Relaxed structures: WMoSSe3

In WMoSSe3, one Se atom in 12 (site 3 of 3) was replaced by Cl, As or Bi. All runs used one cell of 24 atoms, in which the atoms and the lattice relaxed.

WMoSSe3 (P2/m), relaxed in r2SCAN+D3(BJ):
{"group": "P2/m", "cell": {"a": 5.654, "b": 3.265, "c": 12.911, "beta": 90.44}, "sites": [["Mo", "2m", 0.3401, 0, 0.7543], ["S", "2m", 0.3261, 0, 0.1287], ["Se", "2m", 0.3302, 0, 0.3766], ["Se", "2n", 0.1684, 0.5, 0.6257], ["Se", "2n", 0.1739, 0.5, 0.8842], ["W", "2n", 0.1639, 0.5, 0.2454]]}

WMoSSe3 (P2/m), relaxed in rVV10:
{"group": "P2/m", "cell": {"a": 5.744, "b": 3.318, "c": 13.01, "beta": 90.54}, "sites": [["Mo", "2m", 0.3409, 0, 0.7546], ["S", "2m", 0.3248, 0, 0.1277], ["Se", "2m", 0.33, 0, 0.3779], ["Se", "2n", 0.1687, 0.5, 0.6246], ["Se", "2n", 0.1754, 0.5, 0.886], ["W", "2n", 0.1632, 0.5, 0.245]]}

WMoSSe3 (P2/m), relaxed in HSE06+D3(BJ):
{"group": "P2/m", "cell": {"a": 5.546, "b": 3.204, "c": 12.386, "beta": 90.36}, "sites": [["Mo", "2m", 0.339, 0, 0.7541], ["S", "2m", 0.3284, 0, 0.1234], ["Se", "2m", 0.3313, 0, 0.382], ["Se", "2n", 0.1685, 0.5, 0.6201], ["Se", "2n", 0.174, 0.5, 0.8894], ["W", "2n", 0.1645, 0.5, 0.2453]]}

Cl substituting for Se (site 3 of 3) in WMoSSe3 (P2/m), 1 in 12, relaxed in r2SCAN+D3(BJ):
24
Lattice="-5.6426 -3.2505 0.0209 5.6426 -3.2505 -0.0209 -0.0499 3.2505 12.9083" pbc="T T T"
Se -0.958 -4.834 1.531
Se -0.958 -1.667 1.531
S -3.828 -3.25 1.589
S 1.825 -3.25 1.672
W 0.977 -4.927 3.168
Mo -2.057 -3.25 3.182
Mo 3.728 -3.25 3.154
W 0.977 -1.574 3.168
Se -0.957 -1.639 4.828
Se 4.686 -1.612 4.807
Se 1.872 -3.25 4.859
Cl 1.798 0 4.913
Se -1.9 -3.25 8.046
Se -1.9 0 8.044
Se -4.728 -1.625 8.085
Se 0.915 -1.626 8.065
W -0.967 -1.624 9.74
Mo -3.764 0 9.747
Mo 1.877 0 9.724
W -0.967 1.624 9.74
S 3.755 0 11.235
S -1.889 0 11.254
Se 0.932 -1.624 11.409
Se 0.932 1.624 11.409

As substituting for Se (site 3 of 3) in WMoSSe3 (P2/m), 1 in 12, relaxed in r2SCAN+D3(BJ):
24
Lattice="-5.6728 -3.2767 0.0229 5.6728 -3.2767 -0.0229 -0.0557 3.2767 12.7253" pbc="T T T"
Se -1.003 -4.926 1.477
Se -1.003 -1.628 1.477
S -3.835 -3.277 1.648
S 1.849 -3.277 1.642
W 0.92 -4.928 3.125
Mo -1.96 -3.277 3.139
Mo 3.722 -3.277 3.127
W 0.92 -1.625 3.125
Se 1.844 -3.277 4.806
Se -0.978 -1.642 4.786
Se 4.695 -1.635 4.763
As 1.85 0 4.825
Se -1.909 -3.277 7.909
Se 0.925 -1.635 7.929
Se -1.905 0 7.913
Se -4.747 -1.641 7.951
W -0.968 -1.64 9.596
Mo -3.782 0 9.604
Mo 1.892 0 9.581
W -0.968 1.64 9.596
S -1.892 0 11.098
S 3.78 0 11.077
Se 0.942 -1.638 11.256
Se 0.942 1.638 11.256

As substituting for Se (site 3 of 3) in WMoSSe3 (P2/m), 1 in 12, relaxed in rVV10:
24
Lattice="-5.7632 -3.329 0.0291 5.7632 -3.329 -0.0291 -0.07 3.329 12.8709" pbc="T T T"
Se -1.029 -5.004 1.471
Se -1.029 -1.654 1.471
S 1.869 -3.329 1.648
S -3.905 -3.329 1.657
W 0.927 -5.01 3.149
Mo 3.773 -3.329 3.149
W 0.927 -1.648 3.149
Mo -2.001 -3.329 3.166
Se -1.001 -1.668 4.845
Se 4.762 -1.661 4.815
Se 1.866 -3.329 4.864
As 1.872 0 4.892
Se -1.945 -3.329 7.995
Se -4.83 -1.667 8.044
Se 0.933 -1.662 8.014
Se -1.942 0 7.999
W -0.989 -1.666 9.717
Mo -3.847 0 9.727
Mo 1.917 0 9.698
W -0.989 1.666 9.717
S -1.926 0 11.24
S 3.836 0 11.211
Se 0.955 -1.664 11.407
Se 0.955 1.664 11.407

Bi substituting for Se (site 3 of 3) in WMoSSe3 (P2/m), 1 in 12, spin-polarized, relaxed in r2SCAN+D3(BJ):
24
Lattice="-5.6644 -3.2732 0.0152 5.6644 -3.2732 -0.0152 -0.0364 3.2732 13.1205" pbc="T T T"
Se -0.998 -4.911 1.458
Se -0.998 -1.635 1.458
S -3.83 -3.273 1.641
S 1.834 -3.273 1.621
W 0.913 -4.922 3.106
Mo -1.96 -3.273 3.125
Mo 3.717 -3.273 3.125
W 0.913 -1.624 3.106
Se 1.846 -3.273 4.81
Se -0.983 -1.631 4.79
Se 4.682 -1.642 4.775
Bi 1.85 0 5.27
Se -1.869 -3.273 8.274
Se -4.724 -1.628 8.312
Se 0.941 -1.646 8.297
Se -1.879 0 8.266
Mo 1.909 0 9.942
W -0.947 -1.634 9.965
Mo -3.752 0 9.969
W -0.947 1.634 9.965
S 3.79 0 11.449
S -1.871 0 11.47
Se 0.961 -1.634 11.626
Se 0.961 1.634 11.626

Bi substituting for Se (site 3 of 3) in WMoSSe3 (P2/m), 1 in 12, spin-polarized, relaxed in rVV10:
24
Lattice="-5.7596 -3.3224 0.0176 5.7596 -3.3224 -0.0176 -0.0421 3.3224 13.2498" pbc="T T T"
Se -1.021 -4.985 1.449
Se -1.021 -1.66 1.449
S -3.902 -3.322 1.647
S 1.858 -3.322 1.628
W 0.918 -5 3.13
W 0.918 -1.645 3.13
Mo -1.997 -3.322 3.153
Mo 3.774 -3.322 3.151
Se 4.753 -1.667 4.834
Se 1.87 -3.322 4.87
Se -1.006 -1.655 4.851
Bi 1.879 0 5.344
Se -1.898 -3.322 8.341
Se -1.909 0 8.332
Se -4.802 -1.651 8.385
Se 0.957 -1.671 8.367
Mo 1.944 0 10.042
W -0.962 -1.658 10.068
Mo -3.812 0 10.072
W -0.962 1.658 10.068
S -1.901 0 11.594
S 3.856 0 11.57
Se 0.981 -1.659 11.76
Se 0.981 1.659 11.76
